Relaxed structures: HfZrTi2O8

In HfZrTi2O8, every Ti atom was replaced by Si, Ge or Nb. Each began in the structure of HfZrTi2O8, and the atoms and the lattice relaxed within its symmetry.

HfZrTi2O8 (P2/m), unstable to distortion according to a learned potential, relaxed in PBE (VASP):
{"group": "P2/m", "cell": {"a": 6.019, "b": 3.539, "c": 6.131, "beta": 109.85}, "sites": [["Hf", "1g", 0.5, 0, 0.5], ["O", "2m", 0.1129, 0, 0.3715], ["O", "2m", 0.3655, 0, 0.1237], ["O", "2n", 0.1111, 0.5, 0.8699], ["O", "2n", 0.3659, 0.5, 0.6201], ["Ti", "1a", 0, 0, 0], ["Ti", "1f", 0, 0.5, 0.5], ["Zr", "1e", 0.5, 0.5, 0]]}

HfZrSi2O8 (P2/m), held on the lattice of HfZrTi2O8, relaxed in PBE (VASP):
{"group": "P2/m", "cell": {"a": 6.019, "b": 3.539, "c": 6.131, "beta": 109.85}, "sites": [["Hf", "1g", 0.5, 0, 0.5], ["O", "2m", 0.1332, 0, 0.4095], ["O", "2m", 0.3191, 0, 0.0927], ["O", "2n", 0.0733, 0.5, 0.8372], ["O", "2n", 0.3898, 0.5, 0.6417], ["Si", "1a", 0, 0, 0], ["Si", "1f", 0, 0.5, 0.5], ["Zr", "1e", 0.5, 0.5, 0]]}
